Relaxed structures: SrCuSeF

The amount of Na in SrCuSeF was varied, by putting it in place of one Sr atom in cells of 32 and 16 atoms. In each cell the atoms and the lattice relaxed.

SrCuSeF (P4/nmm), relaxed in TPSSh (VASP):
{"group": "P4/nmm", "origin": 2, "cell": {"a": 4.057, "c": 8.848}, "sites": [["Cu", "2a", 0.25, 0.75, 0], ["F", "2b", 0.25, 0.75, 0.5], ["Se", "2c", 0.25, 0.25, 0.1703], ["Sr", "2c", 0.25, 0.25, 0.6614]]}

Na substituting for Sr in SrCuSeF (P4/nmm), 12.5% Na, relaxed in r2SCAN (our DFT code):
{"group": "I4mm", "cell": {"a": 8.064, "c": 17.822}, "sites": [["Cu", "8d", 0, 0.2476, 0.2501], ["Cu", "8d", 0, 0.2479, 0.7493], ["F", "8d", 0, 0.2479, 0.5015], ["F", "8d", 0, 0.2544, 0.9989], ["Na", "2a", 0, 0, 0.0612], ["Se", "2a", 0, 0, 0.3343], ["Se", "2a", 0, 0, 0.8341], ["Se", "4b", 0, 0.5, 0.3326], ["Se", "8c", 0.2492, 0.2492, 0.168], ["Sr", "2a", 0, 0, 0.5822], ["Sr", "4b", 0, 0.5, 0.0799], ["Sr", "8c", 0.2487, 0.2487, 0.9229]]}

Na substituting for Sr in SrCuSeF (P4/nmm), 12.5% Na, relaxed in PBEsol (our DFT code):
{"group": "I4mm", "cell": {"a": 7.993, "c": 17.587}, "sites": [["Cu", "8d", 0, 0.2483, 0.7493], ["Cu", "8d", 0, 0.2484, 0.2505], ["F", "8d", 0, 0.2477, 0.5015], ["F", "8d", 0, 0.255, 0.9986], ["Na", "2a", 0, 0, 0.0635], ["Se", "2a", 0, 0, 0.3344], ["Se", "2a", 0, 0, 0.834], ["Se", "4b", 0, 0.5, 0.3329], ["Se", "8c", 0.2487, 0.2487, 0.1677], ["Sr", "2a", 0, 0, 0.5832], ["Sr", "4b", 0, 0.5, 0.0804], ["Sr", "8c", 0.2488, 0.2488, 0.922]]}

Na substituting for Sr in SrCuSeF (P4/nmm), 12.5% Na, relaxed in HSE06 (our DFT code):
{"group": "I4mm", "cell": {"a": 8.105, "c": 17.945}, "sites": [["Cu", "8d", 0, 0.2475, 0.2498], ["Cu", "8d", 0, 0.248, 0.7498], ["F", "8d", 0, 0.2477, 0.5017], ["F", "8d", 0, 0.2555, 0.9983], ["Na", "2a", 0, 0, 0.0602], ["Se", "2a", 0, 0, 0.3345], ["Se", "2a", 0, 0, 0.8344], ["Se", "4b", 0, 0.5, 0.3329], ["Se", "8c", 0.2499, 0.2499, 0.1681], ["Sr", "2a", 0, 0, 0.5818], ["Sr", "4b", 0, 0.5, 0.0792], ["Sr", "8c", 0.2489, 0.2489, 0.9236]]}

Na substituting for Sr in SrCuSeF (P4/nmm), 25% Na, spin-polarized, relaxed in r2SCAN (our DFT code):
{"group": "I4mm", "cell": {"a": 5.672, "c": 18.008}, "sites": [["Cu", "8c", 0.2484, 0.2484, 0.7505], ["F", "8c", 0.2483, 0.2483, 0.4995], ["Na", "2a", 0, 0, 0.9374], ["Se", "2a", 0, 0, 0.1673], ["Se", "2a", 0, 0, 0.6666], ["Se", "4b", 0, 0.5, 0.3301], ["Sr", "2a", 0, 0, 0.4211], ["Sr", "4b", 0, 0.5, 0.0738]]}

Na substituting for Sr in SrCuSeF (P4/nmm), 25% Na, spin-polarized, relaxed in PBEsol (our DFT code):
{"group": "I4mm", "cell": {"a": 5.622, "c": 17.799}, "sites": [["Cu", "8c", 0.2492, 0.2492, 0.7501], ["F", "8c", 0.2479, 0.2479, 0.4999], ["Na", "2a", 0, 0, 0.9351], ["Se", "2a", 0, 0, 0.1669], ["Se", "2a", 0, 0, 0.6667], ["Se", "4b", 0, 0.5, 0.3305], ["Sr", "2a", 0, 0, 0.4209], ["Sr", "4b", 0, 0.5, 0.0748]]}

Na substituting for Sr in SrCuSeF (P4/nmm), 25% Na, spin-polarized, relaxed in TPSSh (VASP):
{"group": "I4mm", "cell": {"a": 5.666, "c": 18.125}, "sites": [["Cu", "8c", 0.2494, 0.2494, 0.7504], ["F", "8c", 0.2479, 0.2479, 0.4999], ["Na", "2a", 0, 0, 0.9352], ["Se", "2a", 0, 0, 0.1663], ["Se", "2a", 0, 0, 0.6662], ["Se", "4b", 0, 0.5, 0.3307], ["Sr", "2a", 0, 0, 0.4216], ["Sr", "4b", 0, 0.5, 0.0743]]}

Na substituting for Sr in SrCuSeF (P4/nmm), 25% Na, spin-polarized, relaxed in HSE06 (VASP):
{"group": "I4mm", "cell": {"a": 5.696, "c": 18.176}, "sites": [["Cu", "8c", 0.2484, 0.2484, 0.7502], ["F", "8c", 0.2477, 0.2477, 0.4999], ["Na", "2a", 0, 0, 0.9383], ["Se", "2a", 0, 0, 0.1671], ["Se", "2a", 0, 0, 0.6666], ["Se", "4b", 0, 0.5, 0.3295], ["Sr", "2a", 0, 0, 0.4215], ["Sr", "4b", 0, 0.5, 0.0736]]}
